Relaxed structures: SiGe7

Biaxial strain was applied to SiGe7 in the (010) plane. Positive strain is tensile. Indices refer to the conventional cell of the ordered crystal (Cm). On the hexagonal axes of the simpler crystal in which Ge and Si aren't told apart, (010) is of the type {11-20}. The atoms and the rest of the lattice relaxed, so that the only stress is the imposed one.

SiGe7 (Cm), relaxed in r2SCAN+rVV10 (VASP):
{"group": "Cm", "cell": {"a": 14.806, "b": 3.967, "c": 6.87, "beta": 117.64}, "sites": [["Ge", "2a", 0.0295, 0.5, 0.859], ["Ge", "2a", 0.0314, 0, 0.3685], ["Ge", "2a", 0.2176, 0.5, 0.0511], ["Ge", "2a", 0.2192, 0, 0.5523], ["Ge", "2a", 0.2813, 0, 0.9485], ["Ge", "2a", 0.2839, 0.5, 0.4501], ["Ge", "2a", 0.4685, 0, 0.1357], ["Si", "2a", 0.4687, 0.5, 0.6349]]}

SiGe7 (Cm), -2% biaxial strain in the (010) plane, relaxed in r2SCAN (VASP):
{"group": "Cm", "cell": {"a": 14.522, "b": 4.007, "c": 6.741, "beta": 117.65}, "sites": [["Ge", "2a", 0.0288, 0.5, 0.8566], ["Ge", "2a", 0.031, 0, 0.3666], ["Ge", "2a", 0.2179, 0.5, 0.0499], ["Ge", "2a", 0.2197, 0, 0.5514], ["Ge", "2a", 0.2808, 0, 0.9498], ["Ge", "2a", 0.2836, 0.5, 0.4513], ["Ge", "2a", 0.469, 0, 0.1377], ["Si", "2a", 0.4692, 0.5, 0.6366]]}

SiGe7 (Cm), -2% biaxial strain in the (010) plane, relaxed in PBE (GPAW):
{"group": "Cm", "cell": {"a": 14.729, "b": 4.073, "c": 6.846, "beta": 117.69}, "sites": [["Ge", "2a", 0.0285, 0.5, 0.856], ["Ge", "2a", 0.0309, 0, 0.3668], ["Ge", "2a", 0.2178, 0.5, 0.0498], ["Ge", "2a", 0.22, 0, 0.5516], ["Ge", "2a", 0.2806, 0, 0.9498], ["Ge", "2a", 0.2837, 0.5, 0.4514], ["Ge", "2a", 0.4691, 0, 0.138], ["Si", "2a", 0.4693, 0.5, 0.6367]]}

SiGe7 (Cm), -1% biaxial strain in the (010) plane, relaxed in r2SCAN (VASP):
{"group": "Cm", "cell": {"a": 14.67, "b": 3.988, "c": 6.809, "beta": 117.65}, "sites": [["Ge", "2a", 0.0292, 0.5, 0.8579], ["Ge", "2a", 0.0312, 0, 0.3677], ["Ge", "2a", 0.2177, 0.5, 0.0506], ["Ge", "2a", 0.2194, 0, 0.5518], ["Ge", "2a", 0.281, 0, 0.949], ["Ge", "2a", 0.2838, 0.5, 0.4507], ["Ge", "2a", 0.4687, 0, 0.1366], ["Si", "2a", 0.4689, 0.5, 0.6357]]}

SiGe7 (Cm), -1% biaxial strain in the (010) plane, relaxed in PBE (GPAW):
{"group": "Cm", "cell": {"a": 14.88, "b": 4.052, "c": 6.916, "beta": 117.69}, "sites": [["Ge", "2a", 0.0288, 0.5, 0.8572], ["Ge", "2a", 0.0312, 0, 0.3678], ["Ge", "2a", 0.2176, 0.5, 0.0505], ["Ge", "2a", 0.2198, 0, 0.5522], ["Ge", "2a", 0.2809, 0, 0.9491], ["Ge", "2a", 0.2839, 0.5, 0.4508], ["Ge", "2a", 0.4687, 0, 0.1369], ["Si", "2a", 0.4691, 0.5, 0.6357]]}

SiGe7 (Cm), +1% biaxial strain in the (010) plane, relaxed in r2SCAN (VASP):
{"group": "Cm", "cell": {"a": 14.967, "b": 3.957, "c": 6.947, "beta": 117.65}, "sites": [["Ge", "2a", 0.0297, 0.5, 0.8596], ["Ge", "2a", 0.0314, 0, 0.369], ["Ge", "2a", 0.2175, 0.5, 0.0518], ["Ge", "2a", 0.219, 0, 0.553], ["Ge", "2a", 0.2814, 0, 0.948], ["Ge", "2a", 0.2841, 0.5, 0.45], ["Ge", "2a", 0.4683, 0, 0.1346], ["Si", "2a", 0.4686, 0.5, 0.634]]}

SiGe7 (Cm), +1% biaxial strain in the (010) plane, relaxed in PBE (GPAW):
{"group": "Cm", "cell": {"a": 15.18, "b": 4.018, "c": 7.056, "beta": 117.69}, "sites": [["Ge", "2a", 0.0293, 0.5, 0.859], ["Ge", "2a", 0.0314, 0, 0.3696], ["Ge", "2a", 0.2174, 0.5, 0.0516], ["Ge", "2a", 0.2193, 0, 0.5533], ["Ge", "2a", 0.2813, 0, 0.9478], ["Ge", "2a", 0.2843, 0.5, 0.4497], ["Ge", "2a", 0.4683, 0, 0.135], ["Si", "2a", 0.4687, 0.5, 0.634]]}

SiGe7 (Cm), +2% biaxial strain in the (010) plane, relaxed in r2SCAN (VASP):
{"group": "Cm", "cell": {"a": 15.115, "b": 3.945, "c": 7.016, "beta": 117.65}, "sites": [["Ge", "2a", 0.0298, 0.5, 0.8604], ["Ge", "2a", 0.0315, 0, 0.37], ["Ge", "2a", 0.2174, 0.5, 0.052], ["Ge", "2a", 0.2189, 0, 0.5532], ["Ge", "2a", 0.2815, 0, 0.9473], ["Ge", "2a", 0.2843, 0.5, 0.4493], ["Ge", "2a", 0.4681, 0, 0.1342], ["Si", "2a", 0.4684, 0.5, 0.6336]]}

SiGe7 (Cm), +2% biaxial strain in the (010) plane, relaxed in PBE (GPAW):
{"group": "Cm", "cell": {"a": 15.331, "b": 4.004, "c": 7.126, "beta": 117.69}, "sites": [["Ge", "2a", 0.0295, 0.5, 0.8598], ["Ge", "2a", 0.0315, 0, 0.3704], ["Ge", "2a", 0.2173, 0.5, 0.052], ["Ge", "2a", 0.2192, 0, 0.5537], ["Ge", "2a", 0.2815, 0, 0.9473], ["Ge", "2a", 0.2845, 0.5, 0.4493], ["Ge", "2a", 0.4681, 0, 0.1342], ["Si", "2a", 0.4685, 0.5, 0.6333]]}

SiGe7 (Cm), +2% biaxial strain in the (010) plane, relaxed in r2SCAN+rVV10 (VASP):
{"group": "Cm", "cell": {"a": 15.102, "b": 3.938, "c": 7.008, "beta": 117.64}, "sites": [["Ge", "2a", 0.0299, 0.5, 0.8606], ["Ge", "2a", 0.0316, 0, 0.37], ["Ge", "2a", 0.2173, 0.5, 0.052], ["Ge", "2a", 0.2189, 0, 0.5533], ["Ge", "2a", 0.2816, 0, 0.9474], ["Ge", "2a", 0.2842, 0.5, 0.4492], ["Ge", "2a", 0.4681, 0, 0.1341], ["Si", "2a", 0.4684, 0.5, 0.6334]]}

SiGe7 (Cm), +2% biaxial strain in the (010) plane, other dimensions held, relaxed in r2SCAN (VASP):
{"group": "Cm", "cell": {"a": 15.115, "b": 3.971, "c": 7.016, "beta": 117.65}, "sites": [["Ge", "2a", 0.0297, 0.5, 0.86], ["Ge", "2a", 0.0314, 0, 0.3695], ["Ge", "2a", 0.2176, 0.5, 0.0519], ["Ge", "2a", 0.219, 0, 0.5531], ["Ge", "2a", 0.2815, 0, 0.9476], ["Ge", "2a", 0.2842, 0.5, 0.4496], ["Ge", "2a", 0.4682, 0, 0.1345], ["Si", "2a", 0.4685, 0.5, 0.6339]]}

SiGe7 (Cm), +2% biaxial strain in the (010) plane, other dimensions held, relaxed in PBE (GPAW):
{"group": "Cm", "cell": {"a": 15.331, "b": 4.034, "c": 7.126, "beta": 117.69}, "sites": [["Ge", "2a", 0.0294, 0.5, 0.8593], ["Ge", "2a", 0.0314, 0, 0.3699], ["Ge", "2a", 0.2174, 0.5, 0.0518], ["Ge", "2a", 0.2193, 0, 0.5535], ["Ge", "2a", 0.2813, 0, 0.9476], ["Ge", "2a", 0.2843, 0.5, 0.4495], ["Ge", "2a", 0.4682, 0, 0.1347], ["Si", "2a", 0.4686, 0.5, 0.6337]]}
